Relaxed structures: Si35C34O

A second O atom was put on C sites at different distances from the first, in O-doped SiC. All runs used one cell of 70 atoms, in which the atoms and the lattice relaxed.

Si35C34O (P3), relaxed in r2SCAN:
{"group": "P3", "cell": {"a": 8.133, "c": 12.647}, "sites": [["C", "1a", 0, 0, 0.5518], ["C", "1b", "1/3", "2/3", 0.3503], ["C", "1b", "1/3", "2/3", 0.7507], ["C", "1c", "2/3", "1/3", 0.9502], ["C", "3d", 0.0477, 0.2379, 0.3516], ["C", "3d", 0.048, 0.24, 0.7496], ["C", "3d", 0.0955, 0.4756, 0.9504], ["C", "3d", 0.1423, 0.7173, 0.1499], ["C", "3d", 0.1428, 0.7139, 0.5507], ["C", "3d", 0.2448, 0.1957, 0.9485], ["C", "3d", 0.4251, 0.1428, 0.1499], ["C", "3d", 0.4286, 0.1434, 0.5503], ["C", "3d", 0.4764, 0.3808, 0.7495], ["C", "3d", 0.4766, 0.3814, 0.3502], ["O", "1a", 0, 0, 0.1727], ["Si", "1a", 0, 0, 0.4031], ["Si", "1a", 0, 0, 0.9647], ["Si", "1b", "1/3", "2/3", 0.2006], ["Si", "1b", "1/3", "2/3", 0.6015], ["Si", "1c", "2/3", "1/3", 0.7997], ["Si", "3d", 0.0477, 0.239, 0.601], ["Si", "3d", 0.0486, 0.245, 0.2044], ["Si", "3d", 0.095, 0.4769, 0.7999], ["Si", "3d", 0.1422, 0.7134, 0.9994], ["Si", "3d", 0.1426, 0.7131, 0.4016], ["Si", "3d", 0.2367, 0.1893, 0.799], ["Si", "3d", 0.4293, 0.1434, 0.9994], ["Si", "3d", 0.4293, 0.1438, 0.4014], ["Si", "3d", 0.4769, 0.3816, 0.6009], ["Si", "3d", 0.477, 0.383, 0.2003]]}

Si35C34O (P3), relaxed in PBEsol:
{"group": "P3", "cell": {"a": 8.137, "c": 12.631}, "sites": [["C", "1a", 0, 0, 0.4485], ["C", "1b", "1/3", "2/3", 0.0499], ["C", "1c", "2/3", "1/3", 0.2493], ["C", "1c", "2/3", "1/3", 0.6498], ["C", "3d", 0.0485, 0.8062, 0.0511], ["C", "3d", 0.0952, 0.6187, 0.65], ["C", "3d", 0.0954, 0.6187, 0.2501], ["C", "3d", 0.1432, 0.4285, 0.4495], ["C", "3d", 0.1433, 0.426, 0.8503], ["C", "3d", 0.2377, 0.0477, 0.6489], ["C", "3d", 0.239, 0.0478, 0.25], ["C", "3d", 0.4261, 0.2838, 0.8505], ["C", "3d", 0.4288, 0.286, 0.4492], ["C", "3d", 0.4755, 0.0953, 0.0496], ["O", "1a", 0, 0, 0.8341], ["Si", "1a", 0, 0, 0.0246], ["Si", "1a", 0, 0, 0.5976], ["Si", "1b", "1/3", "2/3", 0.2], ["Si", "1c", "2/3", "1/3", 0.3987], ["Si", "1c", "2/3", "1/3", 0.7996], ["Si", "3d", 0.0476, 0.8098, 0.2009], ["Si", "3d", 0.0941, 0.6169, 0.8001], ["Si", "3d", 0.0954, 0.6186, 0.3992], ["Si", "3d", 0.1435, 0.4295, 0.0004], ["Si", "3d", 0.1437, 0.4293, 0.5989], ["Si", "3d", 0.2387, 0.0477, 0.399], ["Si", "3d", 0.2472, 0.0492, 0.7963], ["Si", "3d", 0.429, 0.2867, 0.0006], ["Si", "3d", 0.4294, 0.2868, 0.5987], ["Si", "3d", 0.4766, 0.0953, 0.1998]]}

Si35C33O2 (P1), middle pair, relaxed in r2SCAN:
70
Lattice="-1.5626 7.9559 0.0017 -7.7311 2.6677 -0.0328 0.0586 0.0139 12.6706" pbc="T T T"
Si -4.653 2.666 -0.006
Si -7.768 7.963 -0.018
C -3.135 5.362 1.833
C -1.55 2.625 1.881
C -4.672 2.667 1.902
C -6.217 5.31 1.869
C -7.783 7.975 1.913
C -4.635 7.976 1.888
O -7.722 2.684 2.154
Si -1.644 4.419 2.389
Si -4.671 4.451 2.518
Si -6.19 7.09 2.546
Si -3.103 1.783 2.555
Si -7.736 4.501 2.56
Si -3.146 7.076 2.558
Si -7.689 9.689 2.616
O -2.127 4.316 4.037
C -7.701 4.445 4.417
C -4.694 4.412 4.419
C -6.072 7.09 4.428
C -3.047 7.073 4.424
C -3.008 1.822 4.453
C -7.723 9.657 4.473
Si -3.192 5.316 5.012
Si -4.601 2.629 5.078
Si -1.408 2.813 5.111
Si -6.168 5.329 5.071
Si -4.578 8.001 5.081
Si -9.239 10.607 5.078
Si -7.633 7.813 5.2
C -3.01 5.292 6.899
C -7.656 2.672 6.962
C -4.574 2.666 6.963
C -1.486 2.67 6.995
C -6.124 5.329 6.963
C -4.573 7.967 6.972
C -7.628 7.991 7.059
Si -3.032 1.786 7.604
Si -4.573 4.432 7.583
Si -1.467 4.432 7.624
Si -7.67 4.453 7.587
Si -6.11 7.095 7.638
Si -3.033 7.075 7.589
Si -7.664 9.753 7.621
C -3.041 1.785 9.491
C -4.58 4.443 9.474
C -1.503 4.434 9.51
C -7.676 4.459 9.473
C -6.126 7.092 9.517
C -3.051 7.074 9.48
C -7.678 9.753 9.501
Si -1.488 0.896 10.108
Si -6.137 3.567 10.106
Si -3.046 3.554 10.124
Si -7.685 6.224 10.113
Si -4.593 6.207 10.122
Si -1.502 6.212 10.129
Si -6.141 8.865 10.133
C -1.537 0.921 11.998
C -6.103 3.585 12.003
C -3.058 3.556 12.03
C -7.69 6.211 12.017
C -4.602 6.224 12.016
C -1.509 6.164 12.021
C -6.163 8.864 12.043
Si 0.043 0.022 12.28
Si -1.514 2.67 12.646
Si -6.138 5.339 12.64
Si -3.071 5.333 12.627
Si -4.611 7.991 12.656

Si35C33O2 (P3), far pair, relaxed in r2SCAN:
{"group": "P3", "cell": {"a": 8.148, "c": 12.606}, "sites": [["C", "1b", "1/3", "2/3", 0.3503], ["C", "1b", "1/3", "2/3", 0.751], ["C", "1c", "2/3", "1/3", 0.9505], ["C", "3d", 0.0478, 0.2375, 0.7509], ["C", "3d", 0.048, 0.2395, 0.3509], ["C", "3d", 0.0949, 0.4757, 0.9503], ["C", "3d", 0.1412, 0.7135, 0.5503], ["C", "3d", 0.1419, 0.714, 0.1495], ["C", "3d", 0.2385, 0.1912, 0.9506], ["C", "3d", 0.4282, 0.1437, 0.1496], ["C", "3d", 0.4282, 0.1437, 0.5506], ["C", "3d", 0.4759, 0.3803, 0.7508], ["C", "3d", 0.4764, 0.381, 0.35], ["O", "1a", 0, 0, 0.1449], ["O", "1a", 0, 0, 0.5494], ["Si", "1a", 0, 0, 0.392], ["Si", "1a", 0, 0, 0.9889], ["Si", "1b", "1/3", "2/3", 0.1997], ["Si", "1b", "1/3", "2/3", 0.6023], ["Si", "1c", "2/3", "1/3", 0.8009], ["Si", "3d", 0.0506, 0.2526, 0.2021], ["Si", "3d", 0.0511, 0.2545, 0.6051], ["Si", "3d", 0.095, 0.4767, 0.8003], ["Si", "3d", 0.1424, 0.7123, 0.4007], ["Si", "3d", 0.1432, 0.7137, 0.9993], ["Si", "3d", 0.2377, 0.1897, 0.8006], ["Si", "3d", 0.4292, 0.1435, 0.9993], ["Si", "3d", 0.4303, 0.1441, 0.4007], ["Si", "3d", 0.4765, 0.3818, 0.1992], ["Si", "3d", 0.4766, 0.3817, 0.6023]]}

SiC (P3), relaxed in r2SCAN:
{"group": "P3", "cell": {"a": 8.144, "c": 12.593}, "sites": [["C", "1a", 0, 0, 0.1499], ["C", "1a", 0, 0, 0.5507], ["C", "1b", "1/3", "2/3", 0.3505], ["C", "1b", "1/3", "2/3", 0.7505], ["C", "1c", "2/3", "1/3", 0.9503], ["C", "3d", 0.0475, 0.2382, 0.3503], ["C", "3d", 0.0478, 0.2383, 0.7504], ["C", "3d", 0.0953, 0.4761, 0.9502], ["C", "3d", 0.1429, 0.7143, 0.1499], ["C", "3d", 0.1429, 0.7143, 0.5508], ["C", "3d", 0.2381, 0.1905, 0.9502], ["C", "3d", 0.4284, 0.1428, 0.1499], ["C", "3d", 0.4286, 0.143, 0.5509], ["C", "3d", 0.4762, 0.3809, 0.7504], ["C", "3d", 0.4763, 0.3812, 0.3503], ["Si", "1a", 0, 0, 0.4003], ["Si", "1a", 0, 0, 0.9999], ["Si", "1b", "1/3", "2/3", 0.2001], ["Si", "1b", "1/3", "2/3", 0.6006], ["Si", "1c", "2/3", "1/3", 0.8003], ["Si", "3d", 0.0476, 0.2382, 0.6004], ["Si", "3d", 0.0477, 0.2381, 0.2], ["Si", "3d", 0.0952, 0.4763, 0.8002], ["Si", "3d", 0.1427, 0.7141, 0.9999], ["Si", "3d", 0.1428, 0.7143, 0.4005], ["Si", "3d", 0.2381, 0.1903, 0.8001], ["Si", "3d", 0.4285, 0.1428, 0.9999], ["Si", "3d", 0.4287, 0.1431, 0.4005], ["Si", "3d", 0.4762, 0.3811, 0.6005], ["Si", "3d", 0.4762, 0.381, 0.2]]}

SiC (P3), relaxed in PBEsol:
{"group": "P3", "cell": {"a": 8.145, "c": 12.593}, "sites": [["C", "1a", 0, 0, 0.1499], ["C", "1a", 0, 0, 0.5508], ["C", "1b", "1/3", "2/3", 0.9502], ["C", "1c", "2/3", "1/3", 0.3504], ["C", "1c", "2/3", "1/3", 0.7504], ["C", "3d", 0.0476, 0.2381, 0.9502], ["C", "3d", 0.0952, 0.4762, 0.7504], ["C", "3d", 0.0953, 0.4762, 0.3504], ["C", "3d", 0.1428, 0.7143, 0.5508], ["C", "3d", 0.1429, 0.7142, 0.1499], ["C", "3d", 0.238, 0.1905, 0.7504], ["C", "3d", 0.2381, 0.1904, 0.3504], ["C", "3d", 0.4285, 0.1428, 0.5508], ["C", "3d", 0.4286, 0.1428, 0.1499], ["C", "3d", 0.4762, 0.381, 0.9502], ["Si", "1a", 0, 0, 0.4005], ["Si", "1a", 0, 0, 0.9999], ["Si", "1b", "1/3", "2/3", 0.8001], ["Si", "1c", "2/3", "1/3", 0.2], ["Si", "1c", "2/3", "1/3", 0.6004], ["Si", "3d", 0.0476, 0.2381, 0.8002], ["Si", "3d", 0.0952, 0.4762, 0.2001], ["Si", "3d", 0.0953, 0.4762, 0.6004], ["Si", "3d", 0.1428, 0.7143, 0.4004], ["Si", "3d", 0.1429, 0.7143, 0.9999], ["Si", "3d", 0.2381, 0.1905, 0.6005], ["Si", "3d", 0.2381, 0.1905, 0.2], ["Si", "3d", 0.4286, 0.1429, 0.9999], ["Si", "3d", 0.4286, 0.1429, 0.4004], ["Si", "3d", 0.4762, 0.3809, 0.8002]]}
